Relaxed structures: FeMn2CSn

In FeMn2CSn, every Sn atom was replaced by Si, Ga or Ge. Each began in the structure of FeMn2CSn, and the atoms and the lattice relaxed within its symmetry.

FeMn2CGe (P4/mmm), held on the lattice of FeMn2CSn, spin-polarized, relaxed in PBE (Quantum ESPRESSO):
{"group": "P4/mmm", "cell": {"a": 3.882, "c": 3.891}, "sites": [["C", "1d", 0.5, 0.5, 0.5], ["Fe", "1c", 0.5, 0.5, 0], ["Ge", "1a", 0, 0, 0], ["Mn", "2e", 0, 0.5, 0.5]]}
